Relaxed structures: Ga2Al2SiO8

The amount of N in Ga2Al2SiO8 was varied, by putting it in place of one O atom (next to 2 Al and 1 Si) in cells of 26 and 13 atoms. In each cell the atoms and the lattice relaxed.

Ga2Al2SiO8 (Cm), relaxed in r2SCAN (VASP):
{"group": "Cm", "cell": {"a": 12.063, "b": 2.901, "c": 9.187, "beta": 125.94}, "sites": [["Al", "2a", 0.2423, 0, 0.6387], ["Al", "2a", 0.4645, 0, 0.2816], ["Ga", "2a", 0.0418, 0.5, 0.7239], ["Ga", "2a", 0.2582, 0.5, 0.3554], ["O", "2a", 0.0543, 0.5, 0.9322], ["O", "2a", 0.1196, 0, 0.7003], ["O", "2a", 0.1428, 0.5, 0.4648], ["O", "2a", 0.1518, 0, 0.2052], ["O", "2a", 0.3422, 0.5, 0.7872], ["O", "2a", 0.3526, 0, 0.5405], ["O", "2a", 0.3926, 0.5, 0.2998], ["O", "2a", 0.4424, 0, 0.0732], ["Si", "2a", 0.4949, 0.5, 0.9973]]}

Ga2Al2SiO8 (Cm), relaxed in PBEsol (VASP):
{"group": "Cm", "cell": {"a": 12.073, "b": 2.907, "c": 9.193, "beta": 125.79}, "sites": [["Al", "2a", 0.2424, 0, 0.6388], ["Al", "2a", 0.4652, 0, 0.2821], ["Ga", "2a", 0.0412, 0.5, 0.7231], ["Ga", "2a", 0.2583, 0.5, 0.3551], ["O", "2a", 0.0548, 0.5, 0.9323], ["O", "2a", 0.1191, 0, 0.7005], ["O", "2a", 0.1433, 0.5, 0.4658], ["O", "2a", 0.1519, 0, 0.2061], ["O", "2a", 0.3421, 0.5, 0.7869], ["O", "2a", 0.3524, 0, 0.54], ["O", "2a", 0.3923, 0.5, 0.2996], ["O", "2a", 0.4421, 0, 0.0724], ["Si", "2a", 0.4949, 0.5, 0.9971]]}

N substituting for O (next to 2 Al and 1 Si) in Ga2Al2SiO8 (Cm), 6.25% N, spin-polarized, relaxed in r2SCAN (VASP):
26
Lattice="-0.0002 -5.8264 -0.0001 6.0333 -1.4564 -0.0038 0.6891 1.4568 7.4888" pbc="T T T"
Si 0.045 -2.913 0.022
O 4.996 -5.82 0.502
O 4.997 -2.92 0.498
O 0.766 -2.914 1.589
N 0.783 0.001 1.578
Ga 4.067 -5.825 2.081
Ga 4.064 -2.917 2.071
O 3.004 -4.371 2.273
O 3.006 -1.457 2.26
Al 1.188 -4.347 2.722
Al 1.191 -1.48 2.718
O 5.362 -5.826 3.445
O 5.36 -2.914 3.44
O 1.453 -2.911 4.008
O 1.445 -0.001 4.046
Ga 5.5 -4.363 4.831
Ga 5.525 -1.463 4.821
O 3.582 -4.368 5.237
O 3.595 -1.457 5.227
Al 2.629 -2.907 5.367
Al 2.631 -0.004 5.378
O 5.963 -5.823 5.942
O 5.967 -2.916 5.958
O 1.759 -2.901 6.908
O 1.761 -0.011 6.918
Si 0.714 -4.369 7.467

N substituting for O (next to 2 Al and 1 Si) in Ga2Al2SiO8 (Cm), 6.25% N, spin-polarized, relaxed in PBEsol (VASP):
26
Lattice="-0.0001 -5.8389 -0.0001 6.0387 -1.4597 0.0046 0.7002 1.4599 7.5061" pbc="T T T"
Si 0.045 -2.92 0.025
O 4.997 -5.831 0.51
O 4.997 -2.928 0.505
O 0.771 -2.92 1.594
N 0.782 0.001 1.582
Ga 4.08 -5.837 2.099
Ga 4.076 -2.921 2.088
O 3.019 -4.38 2.28
O 3.019 -1.458 2.265
Al 1.192 -4.36 2.724
Al 1.193 -1.479 2.72
O 5.371 -5.838 3.466
O 5.368 -2.92 3.461
O 1.457 -2.917 4.011
O 1.45 -0.002 4.049
Ga 5.539 -1.465 4.844
Ga 5.509 -4.373 4.852
O 3.609 -1.461 5.243
O 3.594 -4.378 5.255
Al 2.633 -2.913 5.375
Al 2.637 -0.006 5.387
O 5.978 -5.836 5.961
O 5.981 -2.923 5.976
O 1.77 -2.907 6.93
O 1.771 -0.013 6.94
Si 0.727 -4.378 7.489

N substituting for O (next to 2 Al and 1 Si) in Ga2Al2SiO8 (Cm), 12.5% N, spin-polarized, relaxed in r2SCAN (VASP):
13
Lattice="0 -2.9271 0 -6.0302 1.4636 -0.0122 -0.7085 1.4636 -7.5395" pbc="T T T"
O -1.765 0 -7.043
N -5.953 0 -5.964
Ga -2.656 0 -5.444
O -3.713 1.464 -5.245
Al -5.531 1.464 -4.793
O -1.366 0 -4.068
O -5.28 0 -3.476
Ga -1.211 -1.464 -2.677
O -3.137 -1.464 -2.281
Al -4.089 0 -2.142
O -0.78 0 -1.547
O -4.975 0 -0.612
Si -6.007 -1.464 -0.032

N substituting for O (next to 2 Al and 1 Si) in Ga2Al2SiO8 (Cm), 12.5% N, spin-polarized, relaxed in PBEsol (VASP):
13
Lattice="0 -2.9344 0 -6.0325 1.4672 -0.0203 -0.7188 1.4672 -7.5556" pbc="T T T"
O -1.78 0 -7.059
N -5.969 0 -5.984
Ga -2.659 0 -5.45
O -3.714 1.467 -5.262
Al -5.544 1.467 -4.82
O -1.374 0 -4.071
O -5.29 0 -3.497
Ga -1.211 -1.467 -2.681
O -3.136 -1.467 -2.29
Al -4.096 0 -2.158
O -0.782 0 -1.552
O -4.978 0 -0.615
Si -6.008 -1.467 -0.036
